Relaxed structures from a DFT study of interstitial Cu in ZnO (P63mc)

They can include metastable forms and reference structures, such as a clean host or a free molecule. Learned potentials proposed many of the starting structures, and made any amorphous part.

A periodic cell (CuO36Zn36, charge +1), relaxed in HSE06:
73
Lattice="9.7064 0 0 4.8532 8.406 0 0 0 10.4233" pbc="T T T"
Zn 3.262 1.859 0.011
Zn 9.677 1.859 0.01
Zn 4.838 4.626 0
Zn 8.101 4.626 0.003
Cu 6.467 8.333 0.883
O 3.204 1.875 2.01
O 6.466 1.853 1.964
O 9.726 1.877 2.011
O 4.853 4.687 1.97
O 8.078 4.686 1.974
O 11.32 4.67 1.965
O 9.682 7.461 1.968
O 12.956 7.462 1.968
O 6.467 7.527 2.489
Zn 4.842 0.93 2.582
Zn 8.088 0.93 2.583
Zn 6.464 3.72 2.569
Zn 3.232 3.76 2.59
Zn 9.699 3.761 2.591
Zn 11.319 6.538 2.56
Zn 4.808 6.511 2.682
Zn 8.124 6.511 2.684
Zn 1.61 1.15 2.939
O 6.47 3.699 4.54
O 11.323 6.509 4.533
O 4.853 0.929 4.558
O 8.084 0.93 4.559
O 3.215 3.709 4.564
O 9.722 3.709 4.565
O 4.825 6.498 4.681
O 8.113 6.499 4.683
O 1.617 0.953 4.846
Zn 6.469 1.848 5.205
Zn 4.853 4.596 5.169
Zn 8.087 4.597 5.17
Zn 11.322 4.662 5.206
Zn 6.468 7.424 5.189
Zn 9.751 7.479 5.168
Zn 12.896 7.479 5.167
Zn 3.308 1.889 5.269
Zn 9.632 1.888 5.269
O 8.092 4.549 7.142
O 4.839 4.552 7.141
O 9.763 7.483 7.139
O 12.873 7.481 7.139
O 3.256 1.837 7.233
O 6.467 1.835 7.18
O 9.674 1.839 7.233
O 11.32 4.647 7.189
O 6.468 7.371 7.305
Zn 4.676 6.408 7.59
Zn 8.256 6.406 7.584
Zn 1.611 0.936 7.661
Zn 4.873 0.907 7.837
Zn 8.059 0.906 7.837
Zn 3.212 3.701 7.839
Zn 6.464 3.687 7.819
Zn 9.719 3.703 7.838
Zn 11.317 6.508 7.836
Zn 6.469 7.127 9.385
O 4.729 6.415 9.618
O 8.208 6.413 9.615
O 1.615 0.867 9.724
O 4.847 0.907 9.808
O 8.089 0.908 9.808
O 3.216 3.695 9.807
O 6.469 3.719 9.794
O 9.722 3.695 9.807
O 11.322 6.527 9.801
Zn 6.469 1.843 10.419
Zn 11.322 4.665 10.421
Zn 9.687 7.441 10.416
Zn 12.957 7.443 10.417

A periodic cell (CuO36Zn36, charge +2, atomic moments summing to 1 μB), relaxed in r2SCAN:
73
Lattice="9.7064 0 0 4.8532 8.406 0 0 0 10.4233" pbc="T T T"
Zn 3.189 1.834 0.042
Zn 6.436 1.865 0.006
Zn 4.837 4.612 0
Zn 8.074 4.66 0.012
Zn 11.361 4.674 0.011
Zn 9.727 7.499 0.009
Cu 0.056 0.032 0.945
O 6.454 7.484 1.943
O 13.116 7.57 1.9
O 3.234 1.865 1.998
O 6.459 1.877 1.973
O 9.708 1.876 1.95
O 4.858 4.647 1.968
O 8.098 4.683 1.976
O 11.358 4.702 1.976
O 9.747 7.486 1.975
Zn 4.854 0.95 2.629
Zn 3.25 3.727 2.626
Zn 6.477 3.735 2.616
Zn 9.726 3.775 2.607
Zn 8.122 6.547 2.599
Zn 11.372 6.568 2.569
Zn 1.683 0.984 2.739
Zn 8.027 1.032 2.719
Zn 4.9 6.424 2.719
O 11.384 6.574 4.523
O 4.849 0.959 4.592
O 3.253 3.718 4.59
O 6.468 3.732 4.58
O 9.726 3.739 4.566
O 8.095 6.558 4.558
O 1.614 0.933 4.664
O 8.097 0.956 4.651
O 4.876 6.528 4.651
Zn 9.738 7.486 5.148
Zn 8.09 4.674 5.154
Zn 11.355 4.693 5.15
Zn 3.247 1.874 5.278
Zn 6.451 1.886 5.259
Zn 9.717 1.899 5.27
Zn 4.859 4.636 5.257
Zn 6.499 7.468 5.269
Zn 12.97 7.487 5.256
O 8.062 4.652 7.127
O 11.345 4.668 7.122
O 9.716 7.487 7.121
O 6.447 1.857 7.231
O 4.837 4.635 7.226
O 12.948 7.468 7.238
O 3.184 1.834 7.26
O 9.7 1.871 7.26
O 6.474 7.459 7.258
Zn 9.708 3.791 7.713
Zn 8.141 6.507 7.714
Zn 11.292 6.517 7.732
Zn 4.826 0.916 7.824
Zn 8.062 0.936 7.804
Zn 3.207 3.717 7.824
Zn 6.473 3.728 7.823
Zn 4.849 6.494 7.795
Zn 1.58 0.908 7.866
O 9.721 3.892 9.702
O 8.226 6.472 9.704
O 11.251 6.495 9.724
O 4.811 0.94 9.804
O 8.105 0.927 9.836
O 3.214 3.683 9.803
O 6.478 3.726 9.8
O 4.855 6.512 9.814
O 1.46 0.835 9.977
Zn 6.629 7.257 10.244
Zn 12.827 7.385 10.193
Zn 9.626 2.122 10.258

A periodic cell (CuO36Zn36, charge +2, net moment 1 μB), relaxed in DD-RSH-CAM:
73
Lattice="9.7064 0 0 4.8532 8.406 0 0 0 10.4233" pbc="T T T"
Zn 6.476 1.846 0.041
Zn 4.867 4.68 0.047
Zn 12.918 7.494 0.037
Zn 8.114 4.664 0.059
Zn 6.477 7.496 0.057
Zn 9.717 7.481 0.063
O 3.251 1.868 1.916
O 9.685 1.857 1.919
O 11.331 4.689 1.918
O 6.457 1.859 2.018
O 4.853 4.674 2.038
O 9.662 7.451 2.048
O 12.915 7.476 2.012
O 8.092 4.662 2.055
O 6.463 7.481 2.053
Zn 1.619 0.995 2.506
Zn 3.197 3.716 2.517
Zn 9.759 3.709 2.505
Zn 4.832 0.928 2.613
Zn 8.088 0.94 2.61
Zn 6.466 3.715 2.597
Zn 8.055 6.521 2.641
Zn 11.303 6.529 2.614
Zn 4.82 6.554 2.585
O 1.624 1.08 4.496
O 3.155 3.692 4.511
O 9.838 3.67 4.495
O 4.833 0.906 4.602
O 8.084 0.944 4.599
O 6.471 3.789 4.646
O 4.868 6.533 4.623
O 11.278 6.541 4.602
O 7.906 6.435 4.773
Zn 8.278 4.475 5.027
Zn 4.696 4.599 4.971
Zn 6.38 7.726 5.011
Zn 6.449 1.849 5.22
Zn 3.255 1.875 5.219
Zn 9.694 1.863 5.219
Zn 11.338 4.69 5.219
Zn 9.657 7.452 5.244
Zn 12.898 7.481 5.217
Cu 6.528 5.637 6.147
O 8.059 4.69 7.141
O 5.048 4.785 7.09
O 6.473 7.412 7.131
O 3.263 1.893 7.189
O 6.474 1.857 7.191
O 9.723 1.871 7.187
O 11.365 4.679 7.189
O 9.712 7.477 7.205
O 12.93 7.484 7.19
Zn 1.641 0.944 7.803
Zn 4.867 0.93 7.841
Zn 8.092 0.938 7.824
Zn 9.736 3.743 7.808
Zn 3.29 3.764 7.785
Zn 11.326 6.552 7.838
Zn 6.517 3.63 7.938
Zn 4.778 6.629 7.937
Zn 8.184 6.584 7.952
O 3.284 3.765 9.743
O 1.631 0.924 9.766
O 4.869 0.923 9.808
O 8.085 0.936 9.791
O 9.708 3.753 9.771
O 11.318 6.56 9.805
O 6.487 3.736 9.865
O 8.086 6.537 9.872
O 4.855 6.556 9.864
Zn 3.255 1.882 10.366
Zn 9.708 1.868 10.368
Zn 11.347 4.684 10.367
